Crystal record: Y4Ga3BN8 (Pm)

Y4Ga3BN8 was derived from In4Ga3AlN8 (Pm; itself made from InN by substitution) by replacing Al by B, then replacing In by Y.

How was it computed?
Structure relaxed by PBE in the program VASP. Also run on that structure: the hybrid HSE06@PBE (GPAW). Relaxed separately: the machine-learned potential PET-OMat-S.

Computing times, on virtual CPUs of a shared server
Method | k-points | One run
PBE (VASP) | 6×10×3 | not given
HSE06@PBE (GPAW) | 3×6×2 | 6.8 min on 8 CPUs
PET-OMat-S | n/a | under 1 s on 1 CPU
One run is the wall time to compute the 16-atom cell from scratch, at fixed geometry with those k-points, plus any analysis of its bands, orbitals and charges, which differs between methods.

The cell's proportions changed by 31% as it relaxed.

What does the calculation predict?
Property | Method and value
Band gap (eV) | PBE gives 0.55, HSE06@PBE gives 1.47
Formation energy (eV/atom) | PBE gives −0.793, PET-OMat-S gives −0.845
Volume per atom (Å³) | PBE gives 14.88, PET-OMat-S gives 14.83
Harmonic-mean electron mass (m_e) | PBE gives 0.276

In PBE the gap is nearly direct; the valence edge is mainly N p; the conduction edge is mainly Ga s and N s.

What is known of its stability?
At 0 K, PET-OMat-S finds it unstable against strain.

Where are the atoms?
Monoclinic, Pm (No. 6), with a = 6.746 Å, b = 3.674 Å, c = 9.607 Å, β = 91.2°
N 1b (0.848, 1/2, 0.440), 1b (0.169, 1/2, 0.215), 1b (0.877, 1/2, 0.937), 1b (0.086, 1/2, 0.703), 1a (0.315, 0, 0.473), 1a (0.668, 0, 0.140), 1a (0.272, 0, 0.970), 1a (0.622, 0, 0.750)
B 1b (0.953, 1/2, 0.805)
Ga 1b (0.172, 1/2, 0.007), 1b (0.145, 1/2, 0.452), 1a (0.691, 0, 0.939)
Y 1b (0.833, 1/2, 0.204), 1a (0.354, 0, 0.221), 1a (0.292, 0, 0.732), 1a (0.703, 0, 0.534)